Relaxed structures: C24H18NPS

Hydrostatic pressure was applied to C24H18NPS. The atoms and the lattice relaxed at each pressure.

C24H18NPS (P-1), relaxed in rVV10:
{"group": "P-1", "cell": {"a": 9.597, "b": 9.625, "c": 10.936, "alpha": 95.94, "beta": 101.66, "gamma": 109.82}, "sites": [["C", "2i", 0.0078, 0.1393, 0.1461], ["C", "2i", 0.0182, 0.6464, 0.3946], ["C", "2i", 0.0264, 0.7152, 0.0604], ["C", "2i", 0.0876, 0.8038, 0.412], ["C", "2i", 0.0905, 0.5519, 0.3552], ["C", "2i", 0.1016, 0.3517, 0.043], ["C", "2i", 0.1196, 0.2785, 0.1466], ["C", "2i", 0.1207, 0.9264, 0.9569], ["C", "2i", 0.1377, 0.8542, 0.0602], ["C", "2i", 0.2315, 0.8706, 0.3897], ["C", "2i", 0.2348, 0.6191, 0.3327], ["C", "2i", 0.2897, 0.1936, 0.7549], ["C", "2i", 0.2967, 0.7019, 0.8332], ["C", "2i", 0.3001, 0.6795, 0.7056], ["C", "2i", 0.3042, 0.0559, 0.7181], ["C", "2i", 0.3052, 0.7776, 0.3497], ["C", "2i", 0.4041, 0.3314, 0.7572], ["C", "2i", 0.424, 0.7157, 0.9294], ["C", "2i", 0.4291, 0.6667, 0.6733], ["C", "2i", 0.4354, 0.0541, 0.6831], ["C", "2i", 0.4449, 0.325, 0.2308], ["C", "2i", 0.4468, 0.2985, 0.1024], ["C", "2i", 0.4497, 0.8095, 0.3167], ["C", "2i", 0.465, 0.6701, 0.2804], ["H", "2i", 0.0224, 0.0839, 0.2273], ["H", "2i", 0.0281, 0.8734, 0.4439], ["H", "2i", 0.0363, 0.4306, 0.3442], ["H", "2i", 0.0394, 0.6584, 0.1407], ["H", "2i", 0.0939, 0.4024, 0.5868], ["H", "2i", 0.1863, 0.1947, 0.7814], ["H", "2i", 0.1867, 0.4611, 0.0433], ["H", "2i", 0.1953, 0.7104, 0.8581], ["H", "2i", 0.2029, 0.6727, 0.6304], ["H", "2i", 0.2081, 0.0337, 0.9564], ["H", "2i", 0.2126, 0.9505, 0.7159], ["H", "2i", 0.238, 0.9056, 0.1404], ["H", "2i", 0.2847, 0.9927, 0.4029], ["H", "2i", 0.3497, 0.2917, 0.0272], ["H", "2i", 0.3869, 0.4341, 0.7862], ["H", "2i", 0.4233, 0.737, 0.0291], ["H", "2i", 0.4323, 0.648, 0.5741], ["H", "2i", 0.4482, 0.9483, 0.6543], ["N", "2i", 0.3316, 0.5516, 0.2902], ["P", "2i", 0.2882, 0.3585, 0.2809], ["S", "2i", 0.2577, 0.2871, 0.4385]]}

C24H18NPS (P-1), at 1 GPa, relaxed in r2SCAN+D3(BJ):
{"group": "P-1", "cell": {"a": 9.377, "b": 9.389, "c": 10.668, "alpha": 101.67, "beta": 96.27, "gamma": 109.41}, "sites": [["C", "2i", 0.0506, 0.4329, 0.6825], ["C", "2i", 0.0527, 0.2998, 0.7177], ["C", "2i", 0.0657, 0.8724, 0.0427], ["C", "2i", 0.1255, 0.7698, 0.6092], ["C", "2i", 0.1323, 0.004, 0.1463], ["C", "2i", 0.1373, 0.8537, 0.9368], ["C", "2i", 0.1891, 0.5485, 0.6832], ["C", "2i", 0.1928, 0.9155, 0.5869], ["C", "2i", 0.193, 0.2846, 0.7556], ["C", "2i", 0.2207, 0.6949, 0.6497], ["C", "2i", 0.2728, 0.1169, 0.1449], ["C", "2i", 0.2775, 0.9662, 0.9347], ["C", "2i", 0.2886, 0.5838, 0.0665], ["C", "2i", 0.2979, 0.4504, 0.0982], ["C", "2i", 0.3045, 0.7134, 0.1649], ["C", "2i", 0.3205, 0.4466, 0.2287], ["C", "2i", 0.322, 0.7074, 0.2945], ["C", "2i", 0.3295, 0.5743, 0.3268], ["C", "2i", 0.3312, 0.5326, 0.7204], ["C", "2i", 0.3333, 0.3997, 0.7584], ["C", "2i", 0.346, 0.0973, 0.0389], ["C", "2i", 0.3529, 0.9854, 0.6051], ["C", "2i", 0.3818, 0.7655, 0.6671], ["C", "2i", 0.4497, 0.9117, 0.6446], ["H", "2i", 0.0014, 0.7161, 0.5957], ["H", "2i", 0.042, 0.2162, 0.9552], ["H", "2i", 0.0545, 0.7926, 0.2851], ["H", "2i", 0.0568, 0.5533, 0.3474], ["H", "2i", 0.0772, 0.0206, 0.2294], ["H", "2i", 0.0845, 0.7508, 0.8563], ["H", "2i", 0.1216, 0.9763, 0.5546], ["H", "2i", 0.1945, 0.1798, 0.7825], ["H", "2i", 0.2701, 0.5862, 0.9651], ["H", "2i", 0.2917, 0.3521, 0.0218], ["H", "2i", 0.3017, 0.8186, 0.1402], ["H", "2i", 0.3293, 0.8057, 0.3713], ["H", "2i", 0.3341, 0.9521, 0.8526], ["H", "2i", 0.3452, 0.5692, 0.4276], ["H", "2i", 0.402, 0.099, 0.5866], ["H", "2i", 0.4269, 0.0343, 0.344], ["H", "2i", 0.4375, 0.381, 0.7877], ["H", "2i", 0.4565, 0.1833, 0.038], ["N", "2i", 0.451, 0.6674, 0.7104], ["P", "2i", 0.3543, 0.2884, 0.28], ["S", "2i", 0.2842, 0.2591, 0.4401]]}

C24H18NPS (P-1), at 2 GPa, relaxed in rVV10:
{"group": "P-1", "cell": {"a": 9.254, "b": 9.319, "c": 10.554, "alpha": 101.5, "beta": 96.78, "gamma": 109.01}, "sites": [["C", "2i", 0.0425, 0.4284, 0.6818], ["C", "2i", 0.0452, 0.2932, 0.7169], ["C", "2i", 0.0629, 0.8672, 0.0403], ["C", "2i", 0.1164, 0.7685, 0.6075], ["C", "2i", 0.1287, 0.0015, 0.1446], ["C", "2i", 0.1355, 0.8489, 0.9329], ["C", "2i", 0.183, 0.5447, 0.6824], ["C", "2i", 0.1839, 0.9158, 0.5849], ["C", "2i", 0.1882, 0.2771, 0.7558], ["C", "2i", 0.2139, 0.6919, 0.6477], ["C", "2i", 0.2697, 0.1169, 0.1424], ["C", "2i", 0.2761, 0.9642, 0.9301], ["C", "2i", 0.2928, 0.5933, 0.0619], ["C", "2i", 0.2967, 0.456, 0.094], ["C", "2i", 0.3136, 0.7255, 0.1623], ["C", "2i", 0.318, 0.4513, 0.2266], ["C", "2i", 0.3279, 0.5281, 0.7207], ["C", "2i", 0.3283, 0.7179, 0.2939], ["C", "2i", 0.3305, 0.5812, 0.3265], ["C", "2i", 0.3305, 0.3934, 0.7594], ["C", "2i", 0.344, 0.0979, 0.035], ["C", "2i", 0.3466, 0.9854, 0.6022], ["C", "2i", 0.3775, 0.7627, 0.6651], ["C", "2i", 0.4457, 0.91, 0.6416], ["H", "2i", 0.0097, 0.2851, 0.4051], ["H", "2i", 0.0445, 0.2241, 0.9569], ["H", "2i", 0.0638, 0.8002, 0.2873], ["H", "2i", 0.0668, 0.5569, 0.3492], ["H", "2i", 0.0731, 0.018, 0.2291], ["H", "2i", 0.0833, 0.7435, 0.8522], ["H", "2i", 0.1107, 0.9779, 0.5529], ["H", "2i", 0.1902, 0.1708, 0.783], ["H", "2i", 0.2756, 0.5969, 0.9589], ["H", "2i", 0.2883, 0.3559, 0.0162], ["H", "2i", 0.3173, 0.8342, 0.1378], ["H", "2i", 0.3342, 0.9504, 0.8472], ["H", "2i", 0.3379, 0.818, 0.3722], ["H", "2i", 0.3455, 0.5754, 0.429], ["H", "2i", 0.3955, 0.1003, 0.5833], ["H", "2i", 0.4289, 0.0365, 0.3476], ["H", "2i", 0.4368, 0.3741, 0.7902], ["H", "2i", 0.4552, 0.186, 0.0336], ["N", "2i", 0.449, 0.664, 0.7102], ["P", "2i", 0.3516, 0.2906, 0.2794], ["S", "2i", 0.2826, 0.2617, 0.4436]]}

C24H18NPS (P-1), at 2 GPa, relaxed in r2SCAN+D3(BJ):
{"group": "P-1", "cell": {"a": 9.226, "b": 9.273, "c": 10.502, "alpha": 101.55, "beta": 96.65, "gamma": 109.11}, "sites": [["C", "2i", 0.0454, 0.4299, 0.6817], ["C", "2i", 0.0477, 0.2951, 0.7172], ["C", "2i", 0.0619, 0.8677, 0.0409], ["C", "2i", 0.1202, 0.7698, 0.6074], ["C", "2i", 0.1282, 0.0017, 0.1452], ["C", "2i", 0.1341, 0.849, 0.9335], ["C", "2i", 0.1858, 0.546, 0.6824], ["C", "2i", 0.1879, 0.9171, 0.5851], ["C", "2i", 0.1902, 0.279, 0.7558], ["C", "2i", 0.2172, 0.6935, 0.6479], ["C", "2i", 0.2695, 0.1165, 0.1432], ["C", "2i", 0.2748, 0.9638, 0.9306], ["C", "2i", 0.2918, 0.5911, 0.0627], ["C", "2i", 0.2971, 0.4545, 0.0947], ["C", "2i", 0.3107, 0.7226, 0.163], ["C", "2i", 0.3178, 0.4496, 0.2272], ["C", "2i", 0.3257, 0.7151, 0.2943], ["C", "2i", 0.3288, 0.5789, 0.3269], ["C", "2i", 0.3302, 0.5294, 0.7205], ["C", "2i", 0.3325, 0.3948, 0.7591], ["C", "2i", 0.3433, 0.0971, 0.0356], ["C", "2i", 0.3504, 0.987, 0.6034], ["C", "2i", 0.3804, 0.7644, 0.6655], ["C", "2i", 0.449, 0.9118, 0.6428], ["H", "2i", 0.0057, 0.284, 0.4059], ["H", "2i", 0.0456, 0.2231, 0.9563], ["H", "2i", 0.0611, 0.7979, 0.2862], ["H", "2i", 0.0635, 0.5553, 0.349], ["H", "2i", 0.073, 0.0186, 0.2297], ["H", "2i", 0.0814, 0.7441, 0.8525], ["H", "2i", 0.1154, 0.979, 0.5527], ["H", "2i", 0.192, 0.1729, 0.7832], ["H", "2i", 0.2747, 0.5947, 0.9598], ["H", "2i", 0.2901, 0.355, 0.0171], ["H", "2i", 0.3128, 0.8307, 0.1384], ["H", "2i", 0.3323, 0.9498, 0.8475], ["H", "2i", 0.3343, 0.8147, 0.3726], ["H", "2i", 0.3433, 0.5726, 0.4291], ["H", "2i", 0.3996, 0.1019, 0.5847], ["H", "2i", 0.4258, 0.0345, 0.3458], ["H", "2i", 0.4383, 0.375, 0.789], ["H", "2i", 0.4545, 0.1846, 0.0342], ["N", "2i", 0.4512, 0.6652, 0.71], ["P", "2i", 0.3513, 0.2896, 0.2795], ["S", "2i", 0.2817, 0.2605, 0.4423]]}
